Crystal record: CoPdSi4 (P4/mmm)

CoPdSi4 was modelled from CoNiSi4 (P4/mmm; itself made from NiSi2 by substitution) by replacing Ni by Pd.

PBEsol: plane-wave DFT (GPAW), gave the structure
PET-OMat-S: machine-learned potential, relaxed for itself

Computing times, on virtual CPUs of a shared server
Method | k-points | One run
PBEsol (GPAW) | 10×10×7 | 2.2 min on 2 CPUs
revTPSS (VASP) | 10×10×7 | not given
PET-OMat-S | n/a | under 1 s on 1 CPU
One run is the wall time to compute the 6-atom cell from scratch, at fixed geometry with those k-points, plus any analysis of its bands, orbitals and charges, which differs between methods.

The density of states is a broadened average over interpolated bands, and can be 20% or more from the value at the Fermi level itself. The properties listed below are for a state with no moment on Co.

data_CoPdSi4
_symmetry_space_group_name_H-M 'P4/mmm'
_symmetry_Int_Tables_number 123
_cell_length_a 3.808
_cell_length_b 3.808
_cell_length_c 5.819
_cell_angle_alpha 90
_cell_angle_beta 90
_cell_angle_gamma 90
loop_
_atom_site_label
_atom_site_fract_x
_atom_site_fract_y
_atom_site_fract_z
Si1 0 0.5 0.2267
Co1 0 0 0
Pd1 0.5 0.5 0.5

Property | PBEsol | PET-OMat-S
Formation energy (eV/atom) | −0.447 | −0.351
Volume per atom (Å³) | 14.06 | 14.34
Bulk modulus (GPa) | n/a | 132
Density of states at E_F (states/eV per atom) | 0.21 | n/a
Highest phonon at Γ (cm⁻¹) | n/a | 365

It has no band gap in PBEsol.

At 0 K, PBEsol in the program VASP finds no imaginary vibration at the zone centre.